Relaxed structures: InGaPSb

Films of InGaPSb with (010) faces were cut to different thicknesses. Each has the bulk's composition, and bare surfaces. Indices refer to the conventional cell of the ordered crystal (Cm). The in-plane lattice was held at the bulk's, and all atoms relaxed.

InGaPSb (Cm), relaxed in r2SCAN (VASP):
{"group": "Cm", "cell": {"a": 14.11, "b": 4.248, "c": 7.361, "beta": 100.05}, "sites": [["Ga", "2a", 0.2422, 0, 0.7667], ["Ga", "2a", 0.2576, 0.5, 0.2273], ["In", "2a", 0.0123, 0.5, 0.5249], ["In", "2a", 0.4862, 0.5, 0.9788], ["P", "2a", 0.0718, 0, 0.7012], ["P", "2a", 0.3012, 0.5, 0.9254], ["Sb", "2a", 0.0687, 0.5, 0.1845], ["Sb", "2a", 0.31, 0, 0.4411]]}

The (010) surface of InGaPSb (Cm), 4.2 Å film, relaxed in r2SCAN (VASP):
16
Lattice="7.3611 0.0026 0 -2.4676 13.8928 0 0 0 15.1154" pbc="T T F"
Sb 3.552 12.672 5.832
Sb 3.441 2.669 6.113
P 1.01 5.921 6.463
P -1.422 9.463 6.635
In 3.837 0.04 7.061
Ga 1.277 3.743 7.22
Ga 3.935 10.476 7.255
In -0.96 7.123 7.507
In 0.274 0.177 7.608
Ga 5.169 3.529 7.86
Ga 0.043 10.689 7.895
In 2.603 6.987 8.054
P -0.188 2.516 8.481
P -0.224 12.868 8.653
Sb 2.207 9.616 9.002
Sb 4.786 5.725 9.283

The (010) surface of InGaPSb (Cm), 4.2 Å film, relaxed in PBEsol (VASP):
16
Lattice="7.3305 0.002 0 -2.4585 13.8312 0 0 0 15.1154" pbc="T T F"
Sb 3.54 12.628 5.857
Sb 3.414 2.641 6.119
P 1.004 5.887 6.422
P -1.418 9.426 6.591
In 3.823 0.036 7.099
Ga 1.264 3.728 7.234
Ga 3.921 10.426 7.264
In -0.944 7.101 7.486
In 0.285 0.186 7.629
Ga 5.15 3.51 7.852
Ga 0.035 10.643 7.882
In 2.593 6.952 8.017
P -0.188 2.511 8.525
P -0.225 12.803 8.693
Sb 2.185 9.557 8.996
Sb 4.769 5.712 9.259

The (010) surface of InGaPSb (Cm), 6.3 Å film, relaxed in r2SCAN (VASP):
24
Lattice="7.3611 0.0026 0 -2.4676 13.8928 0 0 0 17.2309" pbc="T T F"
Sb 3.838 12.981 6.033
Sb 3.53 2.727 6.224
P 1.124 5.903 6.3
P -1.109 9.696 6.484
In -0.983 7.188 6.813
In 1.296 13.882 6.817
Ga 4.111 10.511 6.888
Ga 1.168 3.686 7.007
P -0.231 2.596 8.615
Ga 4.749 3.188 8.615
Sb 4.713 5.843 8.615
In 2.046 6.655 8.615
Sb 2.326 9.502 8.615
Ga -0.24 10.404 8.615
P -0.166 12.81 8.615
In 4.82 13.854 8.615
Ga 1.168 3.686 10.224
Ga 4.111 10.511 10.343
In -0.983 7.188 10.418
In 1.296 13.882 10.414
P -1.109 9.696 10.747
P 1.124 5.903 10.93
Sb 3.53 2.727 11.006
Sb 3.838 12.981 11.198

The (010) surface of InGaPSb (Cm), 6.3 Å film, relaxed in PBEsol (VASP):
24
Lattice="7.3305 0.002 0 -2.4585 13.8312 0 0 0 17.2309" pbc="T T F"
Sb 3.833 12.926 6.046
Sb 3.518 2.732 6.228
P 1.126 5.875 6.291
P -1.096 9.662 6.476
In 3.764 0.004 6.84
In -0.97 7.162 6.837
Ga 4.093 10.462 6.919
Ga 1.16 3.668 7.029
P -0.246 2.575 8.615
Ga 4.714 3.154 8.615
Sb 4.687 5.809 8.615
In 2.014 6.597 8.615
Sb 2.295 9.442 8.615
Ga -0.263 10.352 8.615
P -0.166 12.755 8.615
In 4.797 13.788 8.615
Ga 1.16 3.668 10.202
Ga 4.093 10.462 10.312
In 3.764 0.004 10.391
In -0.97 7.162 10.394
P -1.096 9.662 10.755
P 1.126 5.875 10.939
Sb 3.518 2.732 11.003
Sb 3.833 12.926 11.185

The (010) surface of InGaPSb (Cm), 8.5 Å film, relaxed in r2SCAN (VASP):
32
Lattice="7.3611 0.0026 0 -2.4676 13.8928 0 0 0 19.3463" pbc="T T F"
Sb 3.78 12.949 5.892
Sb 3.588 2.719 6.267
P 1.152 5.909 6.263
P -1.155 9.711 6.541
In -0.909 7.216 6.933
Ga 4.069 10.549 6.942
In 1.366 13.891 6.976
Ga 1.278 3.754 7.123
In 0.003 0.048 8.327
Ga 4.94 3.281 8.52
In 2.173 6.726 8.465
Sb 2.302 9.538 8.625
Ga -0.263 10.434 8.616
P -0.098 2.642 8.677
Sb 4.82 5.912 8.728
P -0.174 12.828 8.689
Sb 3.586 12.859 10.618
Sb 3.536 2.591 10.721
Ga 0.971 3.487 10.731
P 1.059 5.881 10.658
P -1.332 9.588 10.669
Ga 3.707 10.227 10.826
In 0.939 13.672 10.882
In -1.231 6.994 11.019
Ga 0.044 10.7 12.223
In 0.325 0.27 12.413
Ga 5.303 3.602 12.404
In 2.6 6.945 12.37
P 0.079 2.764 12.805
Sb 2.354 9.666 13.079
P -0.082 12.855 13.083
Sb 5.014 6.003 13.454

The (010) surface of InGaPSb (Cm), 8.5 Å film, relaxed in PBEsol (VASP):
32
Lattice="7.3305 0.002 0 -2.4585 13.8312 0 0 0 19.3463" pbc="T T F"
Sb 3.768 12.895 5.904
Sb 3.572 2.711 6.279
P 1.152 5.883 6.252
P -1.147 9.672 6.536
In 3.833 0.005 7.015
In -0.893 7.188 6.967
Ga 4.052 10.503 6.974
Ga 1.273 3.744 7.147
In 0.005 0.051 8.326
Ga 4.915 3.252 8.527
In 2.161 6.689 8.456
Sb 2.278 9.491 8.634
Ga -0.278 10.387 8.618
P -0.103 2.626 8.689
Sb 4.8 5.879 8.746
P -0.178 12.771 8.706
P 1.052 5.856 10.64
Sb 3.571 12.795 10.6
Sb 3.507 2.576 10.712
Ga 0.951 3.472 10.729
P -1.332 9.542 10.657
Ga 3.686 10.168 10.82
In 0.932 13.604 10.89
In -1.225 6.967 11.02
Ga 0.043 10.659 12.199
In 2.604 6.92 12.331
In 0.336 0.273 12.38
Ga 5.281 3.587 12.373
P 0.082 2.756 12.811
Sb 2.342 9.626 13.068
P -0.077 12.799 13.094
Sb 4.998 5.979 13.442

The (010) surface of InGaPSb (Cm), 10.6 Å film, relaxed in r2SCAN (VASP):
40
Lattice="7.3611 0.0026 0 -2.4676 13.8928 0 0 0 21.4617" pbc="T T F"
Sb 3.837 12.975 5.928
Sb 3.569 2.726 6.249
P 1.209 5.93 6.312
P -1.083 9.754 6.581
In 3.854 0.009 6.917
In -0.861 7.255 6.853
Ga 4.13 10.567 6.948
Ga 1.271 3.76 7.138
In 0.013 0.053 8.4
Ga 4.899 3.272 8.528
Sb 4.811 5.902 8.532
In 2.171 6.721 8.567
Sb 2.352 9.543 8.619
P -0.148 12.836 8.622
P -0.129 2.648 8.695
Ga -0.2 10.458 8.676
Sb 3.517 2.626 10.731
Ga 0.92 3.481 10.731
P 1.044 5.878 10.731
In -1.238 7.04 10.731
P -1.22 9.637 10.731
Ga 3.828 10.294 10.731
Sb 3.668 12.938 10.731
In 0.976 13.713 10.731
P -0.129 2.648 12.767
Sb 2.352 9.543 12.843
Ga -0.2 10.458 12.786
P -0.148 12.836 12.84
Ga 4.899 3.272 12.934
Sb 4.811 5.902 12.929
In 2.171 6.721 12.895
In 0.013 0.053 13.062
Ga 1.271 3.76 14.323
In 3.854 0.009 14.545
Ga 4.13 10.567 14.514
In -0.861 7.255 14.609
P -1.083 9.754 14.881
Sb 3.569 2.726 15.213
P 1.209 5.93 15.15
Sb 3.837 12.975 15.534

The (010) surface of InGaPSb (Cm), 10.6 Å film, relaxed in PBEsol (VASP):
40
Lattice="7.3305 0.002 0 -2.4585 13.8312 0 0 0 21.4617" pbc="T T F"
Sb 3.824 12.921 5.949
Sb 3.559 2.727 6.269
P 1.215 5.904 6.314
P -1.077 9.722 6.583
In -0.843 7.232 6.888
In 3.854 0.026 6.96
Ga 4.106 10.52 6.986
Ga 1.27 3.75 7.176
In 0.01 0.048 8.412
Ga 4.882 3.247 8.54
Sb 4.793 5.87 8.541
In 2.155 6.677 8.576
Sb 2.325 9.491 8.633
P -0.151 12.779 8.632
P -0.13 2.626 8.709
Ga -0.214 10.407 8.686
Sb 3.5 2.622 10.731
Ga 0.912 3.461 10.731
P 1.034 5.848 10.731
In -1.235 7.012 10.731
P -1.221 9.592 10.731
Ga 3.805 10.239 10.731
Sb 3.647 12.877 10.731
In 0.965 13.658 10.731
P -0.13 2.626 12.753
Sb 2.325 9.491 12.829
Ga -0.214 10.407 12.776
P -0.151 12.779 12.829
Ga 4.882 3.247 12.921
Sb 4.793 5.87 12.92
In 2.155 6.677 12.886
In 0.01 0.048 13.05
Ga 1.27 3.75 14.285
In 3.854 0.026 14.502
Ga 4.106 10.52 14.476
In -0.843 7.232 14.574
P -1.077 9.722 14.879
P 1.215 5.904 15.147
Sb 3.559 2.727 15.193
Sb 3.824 12.921 15.513
